Relaxed structures: YGaAl2N4

A uniaxial stress strained YGaAl2N4 along [001]. Positive strain is tensile. The atoms and the rest of the lattice relaxed, so that the only stress is the imposed one.

YGaAl2N4 (P-42m), -1% uniaxial strain along [001], relaxed in PBEsol (VASP):
{"group": "P-42m", "cell": {"a": 4.619, "c": 4.632}, "sites": [["Al", "2f", 0, 0.5, 0.5], ["Ga", "1a", 0, 0, 0], ["N", "4n", 0.2329, 0.2329, 0.7211], ["Y", "1d", 0.5, 0.5, 0]]}

YGaAl2N4 (P-42m), -0.5% uniaxial strain along [001], relaxed in PBEsol (VASP):
{"group": "P-42m", "cell": {"a": 4.61, "c": 4.655}, "sites": [["Al", "2f", 0, 0.5, 0.5], ["Ga", "1a", 0, 0, 0], ["N", "4n", 0.2329, 0.2329, 0.7213], ["Y", "1d", 0.5, 0.5, 0]]}

YGaAl2N4 (P-42m), +0.5% uniaxial strain along [001], relaxed in PBEsol (VASP):
{"group": "P-42m", "cell": {"a": 4.591, "c": 4.702}, "sites": [["Al", "2f", 0, 0.5, 0.5], ["Ga", "1a", 0, 0, 0], ["N", "4n", 0.2329, 0.2329, 0.7215], ["Y", "1d", 0.5, 0.5, 0]]}

YGaAl2N4 (P-42m), +1% uniaxial strain along [001], relaxed in PBEsol (VASP):
{"group": "P-42m", "cell": {"a": 4.582, "c": 4.725}, "sites": [["Al", "2f", 0, 0.5, 0.5], ["Ga", "1a", 0, 0, 0], ["N", "4n", 0.233, 0.233, 0.7216], ["Y", "1d", 0.5, 0.5, 0]]}

YGaAl2N4 (P-42m), +1% uniaxial strain along [001], other dimensions held, relaxed in PBEsol (VASP):
{"group": "P-42m", "cell": {"a": 4.601, "c": 4.725}, "sites": [["Al", "2f", 0, 0.5, 0.5], ["Ga", "1a", 0, 0, 0], ["N", "4n", 0.2331, 0.2331, 0.7216], ["Y", "1d", 0.5, 0.5, 0]]}
